Relaxed structures: HfN

One point defect at a time was put into HfN: N vacancy; Hf vacancy; C interstitial. The perfect cell has 32 atoms. Its lattice was held, and the atoms relaxed.

A neutral N vacancy in HfN (Fm-3m), 32-atom cell, relaxed in LDA (VASP):
{"group": "Im-3m", "cell": {"a": 8.928}, "sites": [["Hf", "8c", 0.25, 0.25, 0.25], ["Hf", "12d", 0, 0.25, 0.5], ["Hf", "12e", 0, 0, 0.2513], ["N", "6b", 0, 0, 0.5], ["N", "24h", 0, 0.2514, 0.2514]]}

A neutral Hf vacancy in HfN (Fm-3m), 32-atom cell, relaxed in LDA (VASP):
{"group": "Im-3m", "cell": {"a": 8.928}, "sites": [["Hf", "6b", 0, 0, 0.5], ["Hf", "24h", 0, 0.2461, 0.2461], ["N", "8c", 0.25, 0.25, 0.25], ["N", "12d", 0, 0.25, 0.5], ["N", "12e", 0, 0, 0.2558]]}

A neutral C interstitial in HfN (Fm-3m), 32-atom cell, relaxed in LDA (VASP):
{"group": "R3m", "cell": {"a": 12.626, "c": 7.732}, "sites": [["C", "3a", 0, 0, 0.2543], ["Hf", "3a", 0, 0, 0.78], ["Hf", "9b", 0.0004, 0.5002, 0.7558], ["Hf", "9b", 0.0822, 0.1643, 0.4266], ["Hf", "9b", 0.1806, 0.0903, 0.0919], ["Hf", "18c", 0.084, 0.4141, 0.4185], ["N", "3a", 0, 0, 0.0697], ["N", "9b", 0.0028, 0.5014, 0.2557], ["N", "9b", 0.0919, 0.1838, 0.9106], ["N", "9b", 0.1627, 0.0813, 0.5945], ["N", "18c", 0.0824, 0.4156, 0.9216]]}
